Hf2Ti4PdSb (Pm)

This crystal was modelled from Ti6PdSb (Pm-3) by replacing 33.3% of the Ti by Hf in an ordered pattern.

The geometry is from r2SCAN (our DFT code, 500 eV cutoff) under symmetry constraints. Values from the hybrid HISS (our DFT code) and PBEsol (our DFT code) follow a separate relaxation.

Computing times, on virtual CPUs of a shared AMD EPYC server
Method | k-points | One run
r2SCAN (our DFT code) | 7×7×7 | 3.4 min on 1 CPU
PBEsol (our DFT code) | 7×7×7 | 1.7 min on 1 CPU
LAK (VASP) | 7×7×7 | not given
HISS (our DFT code) | 6×6×6 | 2.7 min on 6 CPUs
RPA@r2SCAN (VASP) | n/a | not given
One run is the wall time to compute the 8-atom cell from scratch, at fixed geometry with those k-points, plus any analysis of its bands, orbitals and charges, which differs between methods. The RPA's time for a cell covers about twenty starts of its program, on the primitive cell and several k-meshes, which count as one run.

HISS tends to make a metal's bands too wide and its moments too large, so a GGA is often nearer to measurement. HISS is a doubly range-separated hybrid on PBE, with exact exchange only at middle range. The density of states is a broadened average over interpolated bands, and can be 20% or more from the value at the Fermi level itself.

data_Hf2Ti4PdSb
_symmetry_space_group_name_H-M 'Pm'
_symmetry_Int_Tables_number 6
_cell_length_a 5.241
_cell_length_b 5.222
_cell_length_c 5.29
_cell_angle_alpha 90
_cell_angle_beta 90.15
_cell_angle_gamma 90
loop_
_atom_site_label
_atom_site_fract_x
_atom_site_fract_y
_atom_site_fract_z
Hf1 0.767 0.5 0.0005
Ti1 0.2518 0.5 0.9984
Hf2 0.4927 0 0.2365
Ti2 0.4935 0 0.7488
Ti3 0.0001 0.2417 0.5065
Pd1 0.9998 0 0.9982
Sb1 0.4951 0.5 0.5047

At 0 K, PBEsol finds no imaginary vibration at the zone centre. Its r2SCAN energy of mixing from Ti6PdSb and Hf6PdSb in the Pm-3 structure is +20 meV/atom. The RPA's numerical error is about 5 meV per atom in a crystal with a clear gap and 15 in one without, or at times three times that, so it doesn't resolve smaller differences. Between two structures, the frozen 4f shell of Hf can add up to 5 meV per atom for each 1% by which their volumes differ. In RPA@r2SCAN (VASP), at the r2SCAN geometry, this crystal's formation energy from the elements is −0.316 eV/atom, and its energy of mixing from Ti6PdSb and Hf6PdSb in the Pm-3 structure is 8.7 meV/atom.

Formation energy (eV/atom): r2SCAN gives −0.346, PBEsol gives −0.364
Volume per atom (Å³): r2SCAN gives 18.10, HISS gives 18.07, PBEsol gives 17.59
Bulk modulus (GPa): r2SCAN gives 129, PBEsol gives 133
Density of states within 0.4 eV of E_F (states/eV per atom): r2SCAN gives 1.02, HISS gives 0.65, PBEsol gives 1.09
Shear modulus (GPa): r2SCAN gives 61, PBEsol gives 61
Debye temperature from elasticity (K): r2SCAN gives 332, PBEsol gives 329

It has no band gap in r2SCAN, and the states at the Fermi level are mainly Ti d and Hf d. It has none in HISS either.